Relaxed structures: Pb4Sn4Se3Te5

The amount of Tl in Pb4Sn4Se3Te5 was varied, by putting it in place of one Pb atom (site 2 of 3) in cells of 32 and 16 atoms. In each cell the atoms and the lattice relaxed.

Tl substituting for Pb (site 2 of 3) in Pb4Sn4Se3Te5 (Cm), 12.5% Tl, relaxed in r2SCAN:
32
Lattice="0.0379 -8.9395 0.0155 -7.7162 4.5027 -0.0038 5.1389 0.0036 -14.7223" pbc="T T T"
Pb 5.049 -0.065 -14.692
Pb 1.329 2.147 -14.656
Te 2.567 -4.408 -12.863
Te -1.269 -2.159 -12.887
Te -1.305 2.305 -12.863
Se 2.53 0.044 -12.848
Sn 3.789 -6.746 -10.983
Sn 3.754 -2.195 -10.964
Sn 0.181 -0.083 -11.022
Sn 0.126 -4.542 -10.899
Se 1.369 -6.613 -9.386
Te -2.601 0.035 -9.399
Se 1.293 -2.152 -9.337
Te -2.595 -4.36 -9.206
Pb 2.583 -4.527 -7.409
Tl -1.167 2.153 -7.362
Pb -1.222 -2.151 -7.289
Pb 2.485 -0.055 -7.311
Te 0.009 -4.392 -5.457
Te -3.855 -2.161 -5.512
Te -3.92 2.323 -5.476
Se 0.023 -0.04 -5.359
Sn 1.239 -2.164 -3.737
Sn 1.191 -6.806 -3.606
Sn -2.382 -0.103 -3.589
Sn -2.464 -4.552 -3.534
Se -1.263 -6.638 -1.964
Te -5.135 0.045 -1.992
Se -1.308 -2.137 -1.935
Te -5.141 -4.403 -1.811
Pb 0.03 -4.532 -0.04
Pb -3.764 -2.131 0.002

Tl substituting for Pb (site 2 of 3) in Pb4Sn4Se3Te5 (Cm), 12.5% Tl, relaxed in PBEsol:
32
Lattice="0.0104 -8.7723 -0.0011 -7.6067 4.3952 0.0041 5.0744 -0.0078 -14.4867" pbc="T T T"
Pb 1.35 2.108 -14.48
Te 2.54 -4.383 -12.631
Te -1.252 -2.189 -12.636
Se 2.529 -0.007 -12.601
Te -1.273 2.202 -12.618
Sn 3.715 -2.12 -10.856
Sn 3.731 -6.653 -10.82
Sn 0.064 -4.393 -10.769
Sn 0.146 -0.004 -10.85
Se 1.333 -6.581 -9.181
Te -2.547 -0.01 -9.224
Se 1.268 -2.182 -9.123
Te -2.549 -4.357 -9.023
Pb 2.504 -4.39 -7.354
Pb 2.415 -0.006 -7.257
Pb -1.184 -2.109 -7.236
Tl -1.155 2.095 -7.245
Te 0.004 -4.365 -5.361
Te -3.806 -2.184 -5.38
Te -3.838 2.21 -5.352
Se 0.021 -0.046 -5.295
Sn 1.202 -2.132 -3.664
Sn 1.177 -6.664 -3.617
Sn -2.389 -0.008 -3.591
Sn -2.484 -4.384 -3.521
Se -1.266 -6.575 -1.889
Se -1.278 -2.175 -1.867
Te -5.062 -0.005 -1.949
Te -5.071 -4.377 -1.755
Pb -0.027 -4.388 -0.111
Pb -3.712 -2.112 0.003
Pb -0.126 -0.001 -0.016

Tl substituting for Pb (site 2 of 3) in Pb4Sn4Se3Te5 (Cm), 12.5% Tl, relaxed in HSE06:
32
Lattice="0.0054 -8.9185 0.0166 -7.6791 4.4642 0.0062 5.1453 0.0242 -14.6819" pbc="T T T"
Pb 5.049 -0.034 -14.663
Pb 1.331 2.158 -14.618
Te 2.573 -4.397 -12.819
Te -1.243 -2.161 -12.833
Se 2.551 0.047 -12.797
Te -1.261 2.289 -12.814
Sn 0.184 -0.065 -10.998
Sn 3.767 -6.713 -10.945
Sn 0.119 -4.522 -10.887
Sn 3.719 -2.164 -10.947
Te -2.575 0.021 -9.359
Se 1.377 -6.602 -9.345
Se 1.316 -2.152 -9.294
Te -2.586 -4.371 -9.166
Pb 2.564 -4.495 -7.407
Pb -1.245 -2.157 -7.276
Pb 2.49 -0.043 -7.302
Tl -1.158 2.155 -7.338
Te -3.829 -2.174 -5.477
Te 0.014 -4.385 -5.427
Te -3.889 2.297 -5.433
Se 0.038 -0.038 -5.346
Sn 1.226 -2.145 -3.732
Sn 1.144 -6.779 -3.597
Sn -2.38 -0.1 -3.582
Sn -2.481 -4.53 -3.534
Te -5.114 0.023 -1.97
Se -1.26 -6.636 -1.945
Se -1.292 -2.146 -1.912
Te -5.134 -4.422 -1.785
Pb 0.008 -4.516 -0.054
Pb -3.769 -2.142 0.003

Tl substituting for Pb (site 2 of 3) in Pb4Sn4Se3Te5 (Cm), 25% Tl, relaxed in r2SCAN:
16
Lattice="2.5878 0.0099 -7.3507 0.0104 -8.906 0.0159 -7.7126 4.4621 0.0118" pbc="T T T"
Pb 2.507 -0.046 -7.339
Te -3.856 -2.167 -5.472
Te -0.006 -4.379 -5.43
Te -3.918 2.287 -5.426
Se -0.005 -0.051 -5.346
Sn 1.241 -2.136 -3.75
Sn 1.217 -6.72 -3.6
Sn -2.469 -4.525 -3.555
Sn -2.37 -0.103 -3.619
Se -1.21 -6.619 -1.995
Te -5.176 0.006 -1.967
Se -1.328 -2.149 -1.893
Te -5.198 -4.393 -1.796
Pb 0 -4.509 -0.081
Pb -3.79 -2.137 -0.003
Tl -3.728 2.142 0.001

Tl substituting for Pb (site 2 of 3) in Pb4Sn4Se3Te5 (Cm), 25% Tl, relaxed in PBEsol:
16
Lattice="2.5378 0.014 -7.2546 -0.0082 -8.7478 0.0144 -7.5799 4.3669 0.0033" pbc="T T T"
Te -0.003 -4.349 -5.366
Te -3.791 -2.171 -5.386
Te -3.82 2.204 -5.36
Se 0.013 -0.032 -5.313
Sn 1.197 -2.108 -3.678
Sn 1.176 -6.627 -3.565
Sn -2.382 -0.001 -3.591
Sn -2.48 -4.368 -3.52
Te -5.069 -0.02 -1.954
Se -1.215 -6.559 -1.929
Se -1.28 -2.167 -1.87
Te -5.091 -4.359 -1.771
Pb -0.042 -4.369 -0.098
Pb -3.719 -2.114 0.009
Pb -0.12 0 -0.012
Tl -3.683 2.089 -0.004

Tl substituting for Pb (site 2 of 3) in Pb4Sn4Se3Te5 (Cm), 25% Tl, relaxed in HSE06:
16
Lattice="2.5777 0.0048 -7.3363 0.0155 -8.8674 0.0115 -7.7028 4.4472 0.0078" pbc="T T T"
Pb 2.501 -0.049 -7.323
Te -3.85 -2.164 -5.466
Te -0.002 -4.367 -5.425
Te -3.919 2.27 -5.414
Se -0.002 -0.05 -5.343
Sn 1.229 -2.127 -3.744
Sn 1.209 -6.694 -3.591
Sn -2.466 -4.496 -3.557
Sn -2.367 -0.096 -3.617
Se -1.203 -6.598 -1.989
Te -5.164 0.005 -1.972
Se -1.318 -2.147 -1.892
Te -5.187 -4.372 -1.803
Pb 0.007 -4.486 -0.085
Pb -3.789 -2.128 -0.006
Tl -3.744 2.144 0.001
